Computed properties of V2CN (Imm2)

V2CN was built from Nb2CN (Imm2; itself made from NbN by substitution) by replacing Nb by V.

Method
r2SCAN: meta-GGA DFT (VASP), gave the structure
PBEsol: plane-wave DFT (VASP), relaxed for itself
PET-MAD-S 1.6: machine-learned potential, relaxed for itself

Computing times, on virtual CPUs of a shared Intel Xeon server
Method | k-points | One run
r2SCAN (VASP) | 14×14×14 | 6.2 min on 1 CPU
PBEsol (VASP) | 14×14×14 | 2.5 min on 1 CPU
PET-MAD-S 1.6 | n/a | under 1 s on 1 CPU
One run is the wall time to compute the 4-atom cell from scratch, at fixed geometry with those k-points, plus any analysis of its bands, orbitals and charges, which differs between methods.

The formation energy's elemental references include diamond-cubic C. The Fermi velocity is from interpolated bands, which at times puts it 10 to 20% too low. The density of states is a broadened average over interpolated bands, and can be 20% or more from the value at the Fermi level itself.

Structure
data_V2CN
_symmetry_space_group_name_H-M 'Imm2'
_symmetry_Int_Tables_number 44
_cell_length_a 2.779
_cell_length_b 5.282
_cell_length_c 4.828
_cell_angle_alpha 90
_cell_angle_beta 90
_cell_angle_gamma 90
loop_
_atom_site_label
_atom_site_fract_x
_atom_site_fract_y
_atom_site_fract_z
C1 0 0 0.3296
N1 0 0.5 0.3378
V1 0 0.2504 0.6663

Properties
Formation energy (eV/atom): r2SCAN gives −0.786, PBEsol gives −0.784, PET-MAD-S 1.6 gives −0.889
Volume per atom (Å³): r2SCAN gives 8.86, PBEsol gives 8.67, PET-MAD-S 1.6 gives 8.78
Bulk modulus (GPa): PET-MAD-S 1.6 gives 283
Density of states at E_F (states/eV per atom): r2SCAN gives 0.77, PBEsol gives 0.78
Highest phonon at Γ (cm⁻¹): PET-MAD-S 1.6 gives 655
Mean Fermi velocity (10⁵ m/s): r2SCAN gives 2.2, PBEsol gives 2.2

It has no band gap in r2SCAN, and the states at the Fermi level are mainly V d.

Experiment
A sample of this composition has been made, with a cell that fits Fm-3m (Roldán et al., 2014).

Stability
At 0 K, local-orbital LDA in the program SIESTA finds no imaginary vibration at the zone centre.